Relaxed structures: Hf2AgCd

One point defect at a time was put into strained Hf2AgCd: Ag-on-Hf antisite (next to 4 Ag and 8 Hf); Cd interstitial. The perfect cell has 32 atoms. Its lattice was held, and the atoms relaxed.

Hf2AgCd (P4mm), under -1.5% of biaxial strain in the (001) plane, relaxed in PBE (VASP):
{"group": "P4mm", "cell": {"a": 3.151, "c": 8.328}, "sites": [["Ag", "1a", 0, 0, 0.6244], ["Cd", "1b", 0.5, 0.5, 0.3912], ["Hf", "1a", 0, 0, 0.1177], ["Hf", "1b", 0.5, 0.5, 0.8666]]}

A neutral Ag-on-Hf antisite (next to 4 Ag and 8 Hf) in Hf2AgCd (P4mm), under -1.5% of biaxial strain in the (001) plane, 32-atom cell, relaxed in PBE (VASP):
{"group": "I4mm", "cell": {"a": 8.914, "c": 16.657}, "sites": [["Ag", "2a", 0, 0, 0.065], ["Ag", "8d", 0, 0.2456, 0.1872], ["Ag", "8d", 0, 0.2484, 0.6865], ["Cd", "2a", 0, 0, 0.3076], ["Cd", "2a", 0, 0, 0.8071], ["Cd", "4b", 0, 0.5, 0.3024], ["Cd", "8c", 0.2498, 0.2498, 0.8044], ["Hf", "2a", 0, 0, 0.5657], ["Hf", "4b", 0, 0.5, 0.0675], ["Hf", "8c", 0.2461, 0.2461, 0.0676], ["Hf", "8d", 0, 0.2523, 0.442], ["Hf", "8d", 0, 0.2534, 0.9408]]}

A neutral Cd interstitial in Hf2AgCd (P4mm), under -1.5% of biaxial strain in the (001) plane, 32-atom cell, relaxed in PBE (VASP):
{"group": "Imm2", "cell": {"a": 8.914, "b": 8.914, "c": 16.657}, "sites": [["Ag", "4c", 0.2126, 0, 0.6711], ["Ag", "4c", 0.2484, 0.5, 0.6884], ["Ag", "4d", 0, 0.2512, 0.6895], ["Ag", "4d", 0, 0.254, 0.1987], ["Cd", "2a", 0, 0, 0.3117], ["Cd", "2a", 0, 0, 0.8112], ["Cd", "2b", 0, 0.5, 0.809], ["Cd", "4c", 0.1412, 0.5, 0.3027], ["Cd", "8e", 0.2354, 0.2774, 0.8098], ["Hf", "2a", 0, 0, 0.0793], ["Hf", "2a", 0, 0, 0.5544], ["Hf", "2b", 0, 0.5, 0.0767], ["Hf", "2b", 0, 0.5, 0.5701], ["Hf", "4c", 0.2329, 0, 0.9549], ["Hf", "4c", 0.2449, 0.5, 0.9464], ["Hf", "4d", 0, 0.2546, 0.9506], ["Hf", "4d", 0, 0.2662, 0.4391], ["Hf", "8e", 0.2474, 0.2505, 0.571]]}
